Relaxed structures: HfV2O7

In HfV2O7, every V atom was replaced by Nb or Ta. Each began in the structure of HfV2O7, and the atoms and the lattice relaxed within its symmetry.

HfNb2O7 (Pa-3), relaxed in PBEsol:
{"group": "Pa-3", "cell": {"a": 9.2}, "sites": [["Hf", "4a", 0, 0, 0], ["Nb", "8c", 0.1192, 0.6192, 0.8808], ["O", "4b", 0, 0, 0.5], ["O", "24d", 0.0658, 0.6913, 0.4024]]}

HfTa2O7 (Pa-3), relaxed in PBEsol:
{"group": "Pa-3", "cell": {"a": 9.208}, "sites": [["Hf", "4a", 0, 0, 0], ["O", "4b", 0, 0, 0.5], ["O", "24d", 0.0658, 0.691, 0.4023], ["Ta", "8c", 0.119, 0.619, 0.881]]}

HfNb2O7 (Pa-3), held on the lattice of HfV2O7, relaxed in r2SCAN:
{"group": "Pa-3", "cell": {"a": 8.873}, "sites": [["Hf", "4a", 0, 0, 0], ["Nb", "8c", 0.1251, 0.6251, 0.8749], ["O", "4b", 0, 0, 0.5], ["O", "24d", 0.0686, 0.6786, 0.3717]]}

HfNb2O7 (Pa-3), held on the lattice of HfV2O7, relaxed in PBEsol:
{"group": "Pa-3", "cell": {"a": 8.879}, "sites": [["Hf", "4a", 0, 0, 0], ["Nb", "8c", 0.1245, 0.6245, 0.8755], ["O", "4b", 0, 0, 0.5], ["O", "24d", 0.0683, 0.6794, 0.3737]]}
